Relaxed structures: GaAlSe3

Hydrostatic pressure was applied to GaAlSe3. The atoms and the lattice relaxed at each pressure.

GaAlSe3 (C2/m), at 0.5 GPa, relaxed in PBE (VASP):
{"group": "C2/m", "cell": {"a": 16.388, "b": 3.844, "c": 7.44, "beta": 102.81}, "sites": [["Al", "4i", 0.1637, 0.5, 0.3184], ["Ga", "4i", 0.086, 0, 0.8101], ["Se", "4i", 0.0032, 0.5, 0.2589], ["Se", "4i", 0.172, 0, 0.5636], ["Se", "4i", 0.1823, 0, 0.1094]]}

GaAlSe3 (C2/m), at 1 GPa, relaxed in PBE (VASP):
{"group": "C2/m", "cell": {"a": 16.33, "b": 3.835, "c": 7.42, "beta": 102.8}, "sites": [["Al", "4i", 0.1639, 0.5, 0.3182], ["Ga", "4i", 0.0861, 0, 0.8105], ["Se", "4i", 0.0034, 0.5, 0.259], ["Se", "4i", 0.1717, 0, 0.5634], ["Se", "4i", 0.1829, 0, 0.1093]]}

GaAlSe3 (C2/m), at 2 GPa, relaxed in PBE (VASP):
{"group": "C2/m", "cell": {"a": 16.216, "b": 3.819, "c": 7.383, "beta": 102.75}, "sites": [["Al", "4i", 0.1642, 0.5, 0.3181], ["Ga", "4i", 0.0862, 0, 0.8116], ["Se", "4i", 0.0036, 0.5, 0.2588], ["Se", "4i", 0.1712, 0, 0.5631], ["Se", "4i", 0.1842, 0, 0.1094]]}
